Relaxed structures: In4Ga12Te4SbSe11

A second Sb atom was put on Se sites at different distances from the first, in Sb-doped InGa3TeSe3. All runs used one cell of 32 atoms, in which the atoms and the lattice relaxed.

In4Ga12Te4SbSe11 (P3m1), spin-polarized, relaxed in PBE+D3(BJ):
{"group": "P3m1", "cell": {"a": 7.912, "c": 15.913}, "sites": [["Ga", "1b", "1/3", "2/3", 0.0687], ["Ga", "1b", "1/3", "2/3", 0.9152], ["Ga", "1c", "2/3", "1/3", 0.4185], ["Ga", "3d", 0.164, 0.3281, 0.4156], ["Ga", "3d", 0.3338, 0.1669, 0.9173], ["Ga", "3d", 0.3346, 0.1673, 0.0712], ["In", "1c", "2/3", "1/3", 0.5838], ["In", "3d", 0.1676, 0.3352, 0.5809], ["Sb", "1a", 0, 0, 0.3313], ["Se", "1a", 0, 0, 0.6638], ["Se", "1c", "2/3", "1/3", 0.8488], ["Se", "3d", 0.0007, 0.5003, 0.6661], ["Se", "3d", 0.0015, 0.5007, 0.3521], ["Se", "3d", 0.1661, 0.3322, 0.8487], ["Te", "1c", "2/3", "1/3", 0.1552], ["Te", "3d", 0.1674, 0.3347, 0.153]]}

In2Ga6Te2SbSe5 (Pm), close pair, relaxed in PBE+D3(BJ):
{"group": "Pm", "cell": {"a": 6.941, "b": 3.917, "c": 15.91, "beta": 90.42}, "sites": [["Ga", "1a", 0.3309, 0, 0.9176], ["Ga", "1a", 0.3338, 0, 0.0717], ["Ga", "1a", 0.9906, 0, 0.419], ["Ga", "1b", 0.4941, 0.5, 0.4155], ["Ga", "1b", 0.8305, 0.5, 0.9162], ["Ga", "1b", 0.8319, 0.5, 0.0702], ["In", "1a", 0.0007, 0, 0.5837], ["In", "1b", 0.5051, 0.5, 0.5813], ["Sb", "1b", 0.1631, 0.5, 0.3324], ["Se", "1a", 0.6675, 0, 0.3532], ["Se", "1a", 0.6717, 0, 0.6671], ["Se", "1a", 0.9986, 0, 0.849], ["Se", "1b", 0.1761, 0.5, 0.6656], ["Se", "1b", 0.4975, 0.5, 0.8491], ["Te", "1a", 0.0034, 0, 0.1536], ["Te", "1b", 0.5047, 0.5, 0.1546]]}

In2Ga6Te2SbSe5 (P3m1), middle pair, relaxed in PBE+D3(BJ):
{"group": "P3m1", "cell": {"a": 7.937, "c": 15.94}, "sites": [["Ga", "1b", "1/3", "2/3", 0.0711], ["Ga", "1b", "1/3", "2/3", 0.9168], ["Ga", "1c", "2/3", "1/3", 0.4177], ["Ga", "3d", 0.1653, 0.3307, 0.4131], ["Ga", "3d", 0.3354, 0.1677, 0.9182], ["Ga", "3d", 0.3354, 0.1677, 0.0719], ["In", "1c", "2/3", "1/3", 0.5834], ["In", "3d", 0.1634, 0.3268, 0.5787], ["Sb", "1a", 0, 0, 0.3313], ["Sb", "1a", 0, 0, 0.6829], ["Se", "1c", "2/3", "1/3", 0.8484], ["Se", "3d", 0.0006, 0.5003, 0.3496], ["Se", "3d", 0.0037, 0.5019, 0.6618], ["Se", "3d", 0.1661, 0.3323, 0.8504], ["Te", "1c", "2/3", "1/3", 0.1562], ["Te", "3d", 0.1667, 0.3333, 0.1536]]}

In2Ga6Te2SbSe5 (Cm), far pair, relaxed in PBE+D3(BJ):
{"group": "Cm", "cell": {"a": 13.747, "b": 7.939, "c": 15.939, "beta": 90.1}, "sites": [["Ga", "2a", 0.0007, 0, 0.5853], ["Ga", "2a", 0.3345, 0.5, 0.9291], ["Ga", "2a", 0.3347, 0, 0.081], ["Ga", "2a", 0.335, 0, 0.9272], ["Ga", "2a", 0.3355, 0.5, 0.083], ["Ga", "2a", 0.4986, 0, 0.5836], ["Ga", "4b", 0.0835, 0.2505, 0.9278], ["Ga", "4b", 0.0839, 0.2492, 0.0816], ["Ga", "4b", 0.2485, 0.2478, 0.5872], ["In", "2a", 0.0038, 0.5, 0.4185], ["In", "2a", 0.4976, 0.5, 0.4198], ["In", "4b", 0.2469, 0.2576, 0.422], ["Sb", "2a", 0.1656, 0, 0.6684], ["Sb", "2a", 0.167, 0.5, 0.3152], ["Se", "2a", 0.0014, 0.5, 0.1497], ["Se", "2a", 0.0017, 0, 0.1513], ["Se", "2a", 0.1666, 0.5, 0.6507], ["Se", "2a", 0.1668, 0, 0.3416], ["Se", "4b", 0.2512, 0.2495, 0.149], ["Se", "4b", 0.4141, 0.2482, 0.339], ["Se", "4b", 0.4157, 0.2521, 0.6504], ["Te", "2a", 0.0005, 0, 0.8452], ["Te", "2a", 0.0009, 0.5, 0.8441], ["Te", "4b", 0.2506, 0.2504, 0.8462]]}
